CaLaMg4 (Immm)

CaLaMg4 was derived from CaLaIn4 (Imm2) by replacing In by Mg.

How was it computed?
The DFT code relaxed the cell in r2SCAN, with the DFT code's soft PAW datasets, plane waves to 500 eV, Gaussian smearing of 0.1 eV. A copy was also relaxed with the hybrid HSE06, PBEsol and the machine-learned potential PET-OMat-S.

Computing times, on virtual CPUs of a shared AMD EPYC server
Method | k-points | One run
r2SCAN | 8×8×8 | 80 s on 1 CPU
PBEsol | 8×8×8 | 42 s on 1 CPU
HSE06 | 7×7×7 | 69 s on 6 CPUs
PET-OMat-S | n/a | under 1 s on 1 CPU
One run is the wall time to compute the 6-atom cell from scratch, at fixed geometry with those k-points, plus any analysis of its bands, orbitals and charges, which differs between methods.

HSE06 tends to make a metal's bands too wide and its moments too large, so a GGA is often nearer to measurement. The density of states is a broadened average over interpolated bands, and can be 20% or more from the value at the Fermi level itself.

Where are the atoms?
The crystal is orthorhombic, Immm (No. 71), with a = 5.345 Å, b = 7.148 Å, c = 9.158 Å. Its sites are Ca 2a (0, 0, 0); Mg 8l (0, 0.247, 0.334); La 2d (0, 1/2, 0).

What does the calculation predict?
Property | r2SCAN | HSE06 | PBEsol | PET-OMat-S
Formation energy (eV/atom) | −0.045 | −0.062 | −0.043 | −0.052
Volume per atom (Å³) | 29.16 | 29.74 | 28.02 | 29.10
Bulk modulus (GPa) | n/a | 28 | 30 | 27
Density of states at E_F (states/eV per atom) | 0.91 | 0.84 | 0.94 | n/a
Shear modulus (GPa) | n/a | n/a | 16 | 14
Debye temperature from elasticity (K) | n/a | n/a | 262 | 247
Highest phonon at Γ (cm⁻¹) | 238 | 236 | 236 | 222

It has no band gap in r2SCAN, and the states at the Fermi level are mainly La d and Mg p. It has none in HSE06 either.

What is known of its stability?
At 0 K, r2SCAN finds no imaginary vibration at the zone centre, though HSE06 finds a vibration that is very soft or unstable.